Relaxed structures: HfTiC2

One point defect at a time was put into HfTiC2: Ti vacancy; Hf vacancy; O interstitial. The perfect cell has 28 atoms. Its lattice was held, and the atoms relaxed.

A neutral Ti vacancy in HfTiC2 (R-3m), 28-atom cell, relaxed in PBEsol (VASP):
{"group": "R-3", "cell": {"a": 8.357, "c": 15.394}, "sites": [["C", "6c", 0, 0, 0.2516], ["C", "18f", 0.0451, 0.8082, 0.412], ["C", "18f", 0.0503, 0.7993, 0.9193], ["Hf", "3b", 0, 0, 0.5], ["Hf", "18f", 0.0499, 0.8139, 0.163], ["Ti", "18f", 0.0481, 0.8096, 0.6667]]}

A neutral Hf vacancy in HfTiC2 (R-3m), 28-atom cell, relaxed in PBEsol (VASP):
{"group": "R-3", "cell": {"a": 8.357, "c": 15.394}, "sites": [["C", "6c", 0, 0, 0.2444], ["C", "18f", 0.0446, 0.8078, 0.4201], ["C", "18f", 0.0496, 0.8054, 0.9091], ["Hf", "18f", 0.0506, 0.8075, 0.6663], ["Ti", "3b", 0, 0, 0.5], ["Ti", "18f", 0.0486, 0.8145, 0.1648]]}

A neutral O interstitial in HfTiC2 (R-3m), 28-atom cell, relaxed in PBEsol (VASP):
{"group": "R3", "cell": {"a": 8.357, "c": 15.394}, "sites": [["C", "3a", 0, 0, 0.0433], ["C", "3a", 0, 0, 0.5423], ["C", "9b", 0.0454, 0.8094, 0.7009], ["C", "9b", 0.0492, 0.812, 0.2089], ["C", "9b", 0.1328, 0.4138, 0.5391], ["C", "9b", 0.1454, 0.4291, 0.0335], ["Hf", "3a", 0, 0, 0.7887], ["Hf", "9b", 0.048, 0.8111, 0.455], ["Hf", "9b", 0.1392, 0.4244, 0.7905], ["O", "3a", 0, 0, 0.956], ["Ti", "3a", 0, 0, 0.2887], ["Ti", "9b", 0.051, 0.792, 0.9551], ["Ti", "9b", 0.142, 0.431, 0.2877]]}
